Relaxed structures: SiGe

The amount of As in SiGe was varied, by putting it in place of one Si atom in cells of 32, 16 and 8 atoms. In each cell the atoms and the lattice relaxed.

As substituting for Si in SiGe (Iba2), 6.25% As, relaxed in PBEsol (GPAW):
32
Lattice="-6.7857 -6.7892 -0.0059 -6.7795 6.7831 0.0039 6.7816 -0.0018 -6.7883" pbc="T T T"
Si -0.977 -6.113 -5.799
Si -2.401 -2.732 -5.784
Si -5.796 -0.655 -5.801
Si -0.995 0.657 -5.782
Si -4.372 2.727 -5.778
Si 2.422 2.715 -5.799
Si -2.417 4.07 -5.8
Si 0.966 -0.662 -5.738
Ge -5.827 -2.7 -4.486
Ge -1.011 -4.121 -4.403
Ge 1.02 -2.677 -4.385
Ge -2.373 -0.725 -4.402
Ge -4.406 0.713 -4.398
Ge 2.391 0.734 -4.39
Ge -1.066 2.651 -4.401
Ge -2.358 6.066 -4.403
Si -2.359 -4.113 -2.38
As -4.351 -2.706 -2.429
Si -7.756 -0.674 -2.405
Si -0.991 -0.662 -2.398
Si -5.79 0.648 -2.392
Si 0.984 0.664 -2.405
Si -2.409 2.742 -2.382
Si -4.392 4.04 -2.373
Ge -5.779 -4.135 -0.992
Ge -7.798 -2.664 -1.005
Ge -11.203 -0.735 -1.016
Ge -9.157 0.68 -0.993
Ge -2.354 0.742 -1.002
Ge -5.777 2.647 -0.993
Ge -7.8 4.116 -1.002
Ge -4.406 -0.667 -0.928

As substituting for Si in SiGe (Iba2), 12.5% As, relaxed in PBEsol (GPAW):
16
Lattice="-6.7994 -0.009 -0.0054 -0.009 -6.8032 -0.0143 0.0054 0.0143 6.808" pbc="T T T"
Si -0.987 -6.123 0.986
Si -4.373 -4.075 0.989
Si -2.42 -2.715 0.986
Si -5.831 -0.655 1.031
Ge -5.84 -2.706 2.32
Ge -4.412 -6.077 2.383
Ge -1.062 -4.142 2.381
Ge -2.362 -0.711 2.384
Si -5.808 -6.144 4.382
Si -2.372 -4.102 4.417
As -4.372 -2.715 4.38
Si -0.976 -0.655 4.395
Ge -2.365 -6.084 5.806
Ge -5.804 -4.156 5.815
Ge -1.022 -2.657 5.789
Ge -4.418 -0.665 5.864

As substituting for Si in SiGe (Iba2), 25% As, relaxed in PBEsol (GPAW):
8
Lattice="-3.4083 3.4585 3.4549 3.425 -3.386 3.3988 3.4001 3.378 -3.3822" pbc="T T T"
As 2.462 4.123 -2.421
Ge 1.029 2.674 -0.986
Si 2.429 2.781 1.044
Si 0.997 -0.697 1.056
Ge 2.392 0.741 2.403
Ge 0.968 4.12 2.423
Ge -1.061 2.725 2.522
Si 1.025 0.721 4.445

As substituting for Si in SiGe (Iba2), 25% As, relaxed in r2SCAN (VASP):
8
Lattice="-3.4173 3.4702 3.4622 3.4444 -3.4035 3.4224 3.4084 3.3947 -3.3954" pbc="T T T"
As 2.463 4.124 -2.418
Ge 1.036 2.696 -0.998
Si 1.019 -0.696 1.06
Si 2.427 2.791 1.062
Ge 2.388 0.732 2.412
Ge 0.986 4.14 2.422
Ge -1.059 2.756 2.516
Si 1.038 0.706 4.478
